Relaxed structures: InGaB2N4

A uniaxial stress strained InGaB2N4 along [010]. Positive strain is tensile. Indices refer to the conventional cell of the ordered crystal (Amm2). On the tetragonal axes of the simpler crystal in which Ga and In aren't told apart, [010] is of the type <100>. The atoms and the rest of the lattice relaxed, so that the only stress is the imposed one.

InGaB2N4 (Amm2), relaxed in r2SCAN (our DFT code):
{"group": "Amm2", "cell": {"a": 2.874, "b": 5.81, "c": 8.879}, "sites": [["B", "4e", 0.5, 0.2376, 0.2512], ["Ga", "2a", 0, 0, 0.4996], ["In", "2a", 0, 0, 0.9992], ["N", "2b", 0.5, 0, 0.1657], ["N", "2b", 0.5, 0, 0.6457], ["N", "4d", 0, 0.2385, 0.3436]]}

InGaB2N4 (Amm2), relaxed in LDA (GPAW):
{"group": "Amm2", "cell": {"a": 2.849, "b": 5.723, "c": 8.846}, "sites": [["B", "4e", 0.5, 0.2422, 0.2506], ["Ga", "2a", 0, 0, 0.4989], ["In", "2a", 0, 0, 0.0005], ["N", "2b", 0.5, 0, 0.166], ["N", "2b", 0.5, 0, 0.6497], ["N", "4d", 0, 0.242, 0.3418]]}

InGaB2N4 (Amm2), relaxed in r2SCAN+D3(BJ)-ATM (our DFT code):
{"group": "Amm2", "cell": {"a": 2.868, "b": 5.795, "c": 8.868}, "sites": [["B", "4e", 0.5, 0.2381, 0.2512], ["Ga", "2a", 0, 0, 0.4995], ["In", "2a", 0, 0, 0.9994], ["N", "2b", 0.5, 0, 0.1658], ["N", "2b", 0.5, 0, 0.6458], ["N", "4d", 0, 0.2386, 0.3436]]}

InGaB2N4 (Amm2), +1.2% uniaxial strain along [010], relaxed in r2SCAN (our DFT code):
{"group": "Amm2", "cell": {"a": 2.872, "b": 5.88, "c": 8.844}, "sites": [["B", "4e", 0.5, 0.2353, 0.2516], ["Ga", "2a", 0, 0, 0.5003], ["In", "2a", 0, 0, 0.9976], ["N", "2b", 0.5, 0, 0.1654], ["N", "2b", 0.5, 0, 0.6457], ["N", "4d", 0, 0.2373, 0.3439]]}

InGaB2N4 (Amm2), +1.2% uniaxial strain along [010], relaxed in PBEsol (our DFT code):
{"group": "Amm2", "cell": {"a": 2.866, "b": 5.848, "c": 8.839}, "sites": [["B", "4e", 0.5, 0.2382, 0.2512], ["Ga", "2a", 0, 0, 0.4998], ["In", "2a", 0, 0, 0.9983], ["N", "2b", 0.5, 0, 0.1661], ["N", "2b", 0.5, 0, 0.6473], ["N", "4d", 0, 0.2382, 0.3431]]}

InGaB2N4 (Amm2), +1.2% uniaxial strain along [010], relaxed in LDA (GPAW):
{"group": "Amm2", "cell": {"a": 2.848, "b": 5.792, "c": 8.808}, "sites": [["B", "4e", 0.5, 0.2406, 0.2509], ["Ga", "2a", 0, 0, 0.4991], ["In", "2a", 0, 0, 0.9992], ["N", "2b", 0.5, 0, 0.1659], ["N", "2b", 0.5, 0, 0.6498], ["N", "4d", 0, 0.2411, 0.3421]]}

InGaB2N4 (Amm2), +1.2% uniaxial strain along [010], relaxed in r2SCAN+D3(BJ)-ATM (our DFT code):
{"group": "Amm2", "cell": {"a": 2.866, "b": 5.865, "c": 8.833}, "sites": [["B", "4e", 0.5, 0.2358, 0.2516], ["Ga", "2a", 0, 0, 0.5001], ["In", "2a", 0, 0, 0.9977], ["N", "2b", 0.5, 0, 0.1655], ["N", "2b", 0.5, 0, 0.6459], ["N", "4d", 0, 0.2375, 0.3438]]}

InGaB2N4 (Amm2), +2.4% uniaxial strain along [010], relaxed in r2SCAN (our DFT code):
{"group": "Amm2", "cell": {"a": 2.869, "b": 5.95, "c": 8.809}, "sites": [["B", "4e", 0.5, 0.2327, 0.2521], ["Ga", "2a", 0, 0, 0.501], ["In", "2a", 0, 0, 0.9957], ["N", "2b", 0.5, 0, 0.165], ["N", "2b", 0.5, 0, 0.6458], ["N", "4d", 0, 0.236, 0.3441]]}

InGaB2N4 (Amm2), +2.4% uniaxial strain along [010], relaxed in PBEsol (our DFT code):
{"group": "Amm2", "cell": {"a": 2.864, "b": 5.918, "c": 8.802}, "sites": [["B", "4e", 0.5, 0.236, 0.2516], ["Ga", "2a", 0, 0, 0.5003], ["In", "2a", 0, 0, 0.9967], ["N", "2b", 0.5, 0, 0.1658], ["N", "2b", 0.5, 0, 0.6473], ["N", "4d", 0, 0.2371, 0.3433]]}

InGaB2N4 (Amm2), +2.4% uniaxial strain along [010], relaxed in LDA (GPAW):
{"group": "Amm2", "cell": {"a": 2.846, "b": 5.861, "c": 8.77}, "sites": [["B", "4e", 0.5, 0.2389, 0.2511], ["Ga", "2a", 0, 0, 0.4994], ["In", "2a", 0, 0, 0.9978], ["N", "2b", 0.5, 0, 0.1658], ["N", "2b", 0.5, 0, 0.65], ["N", "4d", 0, 0.2401, 0.3424]]}

InGaB2N4 (Amm2), +2.4% uniaxial strain along [010], relaxed in r2SCAN+D3(BJ)-ATM (our DFT code):
{"group": "Amm2", "cell": {"a": 2.864, "b": 5.934, "c": 8.797}, "sites": [["B", "4e", 0.5, 0.2333, 0.252], ["Ga", "2a", 0, 0, 0.5009], ["In", "2a", 0, 0, 0.9959], ["N", "2b", 0.5, 0, 0.1651], ["N", "2b", 0.5, 0, 0.646], ["N", "4d", 0, 0.2362, 0.3441]]}

InGaB2N4 (Amm2), +3.6% uniaxial strain along [010], relaxed in r2SCAN (our DFT code):
{"group": "Amm2", "cell": {"a": 2.867, "b": 6.02, "c": 8.773}, "sites": [["B", "4e", 0.5, 0.2298, 0.2526], ["Ga", "2a", 0, 0, 0.5019], ["In", "2a", 0, 0, 0.9937], ["N", "2b", 0.5, 0, 0.1646], ["N", "2b", 0.5, 0, 0.6459], ["N", "4d", 0, 0.2347, 0.3444]]}

InGaB2N4 (Amm2), +3.6% uniaxial strain along [010], relaxed in PBEsol (our DFT code):
{"group": "Amm2", "cell": {"a": 2.862, "b": 5.987, "c": 8.764}, "sites": [["B", "4e", 0.5, 0.2335, 0.252], ["Ga", "2a", 0, 0, 0.501], ["In", "2a", 0, 0, 0.9949], ["N", "2b", 0.5, 0, 0.1655], ["N", "2b", 0.5, 0, 0.6475], ["N", "4d", 0, 0.2359, 0.3436]]}

InGaB2N4 (Amm2), +3.6% uniaxial strain along [010], relaxed in LDA (GPAW):
{"group": "Amm2", "cell": {"a": 2.845, "b": 5.929, "c": 8.731}, "sites": [["B", "4e", 0.5, 0.2369, 0.2514], ["Ga", "2a", 0, 0, 0.4998], ["In", "2a", 0, 0, 0.9962], ["N", "2b", 0.5, 0, 0.1656], ["N", "2b", 0.5, 0, 0.6502], ["N", "4d", 0, 0.2391, 0.3427]]}

InGaB2N4 (Amm2), +3.6% uniaxial strain along [010], relaxed in r2SCAN+D3(BJ)-ATM (our DFT code):
{"group": "Amm2", "cell": {"a": 2.861, "b": 6.004, "c": 8.761}, "sites": [["B", "4e", 0.5, 0.2304, 0.2525], ["Ga", "2a", 0, 0, 0.5017], ["In", "2a", 0, 0, 0.9939], ["N", "2b", 0.5, 0, 0.1647], ["N", "2b", 0.5, 0, 0.6461], ["N", "4d", 0, 0.2349, 0.3443]]}

InGaB2N4 (Amm2), +3.6% uniaxial strain along [010], other dimensions held, relaxed in r2SCAN (our DFT code):
{"group": "Amm2", "cell": {"a": 2.874, "b": 6.02, "c": 8.879}, "sites": [["B", "4e", 0.5, 0.2297, 0.2527], ["Ga", "2a", 0, 0, 0.5017], ["In", "2a", 0, 0, 0.9945], ["N", "2b", 0.5, 0, 0.1647], ["N", "2b", 0.5, 0, 0.6449], ["N", "4d", 0, 0.2352, 0.3444]]}

InGaB2N4 (Amm2), +3.6% uniaxial strain along [010], other dimensions held, relaxed in PBEsol (our DFT code):
{"group": "Amm2", "cell": {"a": 2.867, "b": 5.987, "c": 8.875}, "sites": [["B", "4e", 0.5, 0.2334, 0.2521], ["Ga", "2a", 0, 0, 0.5008], ["In", "2a", 0, 0, 0.9955], ["N", "2b", 0.5, 0, 0.1655], ["N", "2b", 0.5, 0, 0.6467], ["N", "4d", 0, 0.2364, 0.3436]]}

InGaB2N4 (Amm2), +3.6% uniaxial strain along [010], other dimensions held, relaxed in LDA (GPAW):
{"group": "Amm2", "cell": {"a": 2.849, "b": 5.929, "c": 8.846}, "sites": [["B", "4e", 0.5, 0.2367, 0.2515], ["Ga", "2a", 0, 0, 0.4997], ["In", "2a", 0, 0, 0.9967], ["N", "2b", 0.5, 0, 0.1655], ["N", "2b", 0.5, 0, 0.6495], ["N", "4d", 0, 0.2394, 0.3428]]}

InGaB2N4 (Amm2), +3.6% uniaxial strain along [010], other dimensions held, relaxed in r2SCAN+D3(BJ)-ATM (our DFT code):
{"group": "Amm2", "cell": {"a": 2.868, "b": 6.004, "c": 8.868}, "sites": [["B", "4e", 0.5, 0.2304, 0.2526], ["Ga", "2a", 0, 0, 0.5015], ["In", "2a", 0, 0, 0.9947], ["N", "2b", 0.5, 0, 0.1648], ["N", "2b", 0.5, 0, 0.6452], ["N", "4d", 0, 0.2354, 0.3444]]}
